Relaxed structures: Y2RuNi

In Y2RuNi, every Ru atom was replaced by Cu or Pt. Each began in the structure of Y2RuNi, and the atoms and the lattice relaxed within its symmetry.

Y2RuNi (P4/mmm), relaxed in r2SCAN (our DFT code):
{"group": "P4/mmm", "cell": {"a": 3.408, "c": 6.668}, "sites": [["Ni", "1c", 0.5, 0.5, 0], ["Ru", "1d", 0.5, 0.5, 0.5], ["Y", "2g", 0, 0, 0.2508]]}

Y2RuNi (P4/mmm), relaxed in rev-vdW-DF2 (VASP):
{"group": "P4/mmm", "cell": {"a": 3.386, "c": 6.681}, "sites": [["Ni", "1c", 0.5, 0.5, 0], ["Ru", "1d", 0.5, 0.5, 0.5], ["Y", "2g", 0, 0, 0.2509]]}

Y2RuNi (P4/mmm), relaxed in MS-B86bl (VASP):
{"group": "P4/mmm", "cell": {"a": 3.416, "c": 6.684}, "sites": [["Ni", "1c", 0.5, 0.5, 0], ["Ru", "1d", 0.5, 0.5, 0.5], ["Y", "2g", 0, 0, 0.2509]]}

Y2RuNi (P4/mmm), relaxed in r2SCAN+rVV10 (our DFT code):
{"group": "P4/mmm", "cell": {"a": 3.393, "c": 6.642}, "sites": [["Ni", "1c", 0.5, 0.5, 0], ["Ru", "1d", 0.5, 0.5, 0.5], ["Y", "2g", 0, 0, 0.2503]]}

Y2RuNi (P4/mmm), relaxed in HSE06 (our DFT code):
{"group": "P4/mmm", "cell": {"a": 3.41, "c": 6.647}, "sites": [["Ni", "1c", 0.5, 0.5, 0], ["Ru", "1d", 0.5, 0.5, 0.5], ["Y", "2g", 0, 0, 0.2527]]}

Y2RuNi (P4/mmm), relaxed in HSE12 (our DFT code):
{"group": "P4/mmm", "cell": {"a": 3.409, "c": 6.64}, "sites": [["Ni", "1c", 0.5, 0.5, 0], ["Ru", "1d", 0.5, 0.5, 0.5], ["Y", "2g", 0, 0, 0.253]]}

Y2CuNi (P4/mmm), relaxed in PBEsol (our DFT code):
{"group": "P4/mmm", "cell": {"a": 3.377, "c": 6.778}, "sites": [["Cu", "1d", 0.5, 0.5, 0.5], ["Ni", "1c", 0.5, 0.5, 0], ["Y", "2g", 0, 0, 0.2425]]}

Y2CuNi (P4/mmm), relaxed in rev-vdW-DF2 (VASP):
{"group": "P4/mmm", "cell": {"a": 3.4, "c": 6.828}, "sites": [["Cu", "1d", 0.5, 0.5, 0.5], ["Ni", "1c", 0.5, 0.5, 0], ["Y", "2g", 0, 0, 0.2423]]}

Y2CuNi (P4/mmm), relaxed in r2SCAN+rVV10 (our DFT code):
{"group": "P4/mmm", "cell": {"a": 3.398, "c": 6.823}, "sites": [["Cu", "1d", 0.5, 0.5, 0.5], ["Ni", "1c", 0.5, 0.5, 0], ["Y", "2g", 0, 0, 0.243]]}

Y2CuNi (P4/mmm), relaxed in HSE12 (our DFT code):
{"group": "P4/mmm", "cell": {"a": 3.436, "c": 6.849}, "sites": [["Cu", "1d", 0.5, 0.5, 0.5], ["Ni", "1c", 0.5, 0.5, 0], ["Y", "2g", 0, 0, 0.2416]]}

Y2PtNi (P4/mmm), relaxed in PBEsol (our DFT code):
{"group": "P4/mmm", "cell": {"a": 3.392, "c": 6.815}, "sites": [["Ni", "1c", 0.5, 0.5, 0], ["Pt", "1d", 0.5, 0.5, 0.5], ["Y", "2g", 0, 0, 0.2447]]}

Y2PtNi (P4/mmm), relaxed in rev-vdW-DF2 (VASP):
{"group": "P4/mmm", "cell": {"a": 3.416, "c": 6.852}, "sites": [["Ni", "1c", 0.5, 0.5, 0], ["Pt", "1d", 0.5, 0.5, 0.5], ["Y", "2g", 0, 0, 0.2448]]}

Y2PtNi (P4/mmm), relaxed in MS-B86bl (VASP):
{"group": "P4/mmm", "cell": {"a": 3.43, "c": 6.902}, "sites": [["Ni", "1c", 0.5, 0.5, 0], ["Pt", "1d", 0.5, 0.5, 0.5], ["Y", "2g", 0, 0, 0.2463]]}

Y2PtNi (P4/mmm), relaxed in r2SCAN+rVV10 (our DFT code):
{"group": "P4/mmm", "cell": {"a": 3.411, "c": 6.853}, "sites": [["Ni", "1c", 0.5, 0.5, 0], ["Pt", "1d", 0.5, 0.5, 0.5], ["Y", "2g", 0, 0, 0.245]]}

Y2PtNi (P4/mmm), relaxed in HSE06 (our DFT code):
{"group": "P4/mmm", "cell": {"a": 3.439, "c": 6.86}, "sites": [["Ni", "1c", 0.5, 0.5, 0], ["Pt", "1d", 0.5, 0.5, 0.5], ["Y", "2g", 0, 0, 0.2462]]}

Y2PtNi (P4/mmm), relaxed in HSE12 (our DFT code):
{"group": "P4/mmm", "cell": {"a": 3.437, "c": 6.856}, "sites": [["Ni", "1c", 0.5, 0.5, 0], ["Pt", "1d", 0.5, 0.5, 0.5], ["Y", "2g", 0, 0, 0.2461]]}
